Relaxed structures: BaPt2As

In BaPt2As, every Ba atom was replaced by Ca, Sr or La. Each began in the structure of BaPt2As, and the atoms and the lattice relaxed within its symmetry.

BaPt2As (I-42d), relaxed in OFR2 (VASP):
{"group": "I-42d", "cell": {"a": 5.176, "c": 16.181}, "sites": [["As", "4b", 0, 0, 0.5], ["Ba", "4a", 0, 0, 0], ["Pt", "8d", 0.0241, 0.25, 0.625]]}

SrPt2As (I-42d), unstable to distortion according to a learned potential, relaxed in HSE06 (our DFT code):
{"group": "I-42d", "cell": {"a": 5.148, "c": 16.081}, "sites": [["As", "4b", 0, 0, 0.5], ["Pt", "8d", 0.0288, 0.25, 0.625], ["Sr", "4a", 0, 0, 0]]}

LaPt2As (I-42d), unstable to distortion according to a learned potential, relaxed in PBEsol (our DFT code):
{"group": "I-42d", "cell": {"a": 4.92, "c": 15.777}, "sites": [["As", "4b", 0, 0, 0.5], ["La", "4a", 0, 0, 0], ["Pt", "8d", 0.1251, 0.25, 0.625]]}

LaPt2As (I-42d), unstable to distortion according to a learned potential, relaxed in r2SCAN-L (VASP):
{"group": "I-42d", "cell": {"a": 5.056, "c": 15.638}, "sites": [["As", "4b", 0, 0, 0.5], ["La", "4a", 0, 0, 0], ["Pt", "8d", 0.1372, 0.25, 0.625]]}

LaPt2As (I-42d), unstable to distortion according to a learned potential, relaxed in OFR2 (VASP):
{"group": "I-42d", "cell": {"a": 4.963, "c": 15.629}, "sites": [["As", "4b", 0, 0, 0.5], ["La", "4a", 0, 0, 0], ["Pt", "8d", 0.1318, 0.25, 0.625]]}

LaPt2As (I-42d), unstable to distortion according to a learned potential, relaxed in HSE06 (our DFT code):
{"group": "I-42d", "cell": {"a": 5.034, "c": 15.55}, "sites": [["As", "4b", 0, 0, 0.5], ["La", "4a", 0, 0, 0], ["Pt", "8d", 0.1294, 0.25, 0.625]]}

CaPt2As (I-42d), held on the lattice of BaPt2As, relaxed in HSE06 (our DFT code):
{"group": "I-42d", "cell": {"a": 5.26, "c": 16.075}, "sites": [["As", "4b", 0, 0, 0.5], ["Ca", "4a", 0, 0, 0], ["Pt", "8d", 0.0267, 0.25, 0.625]]}
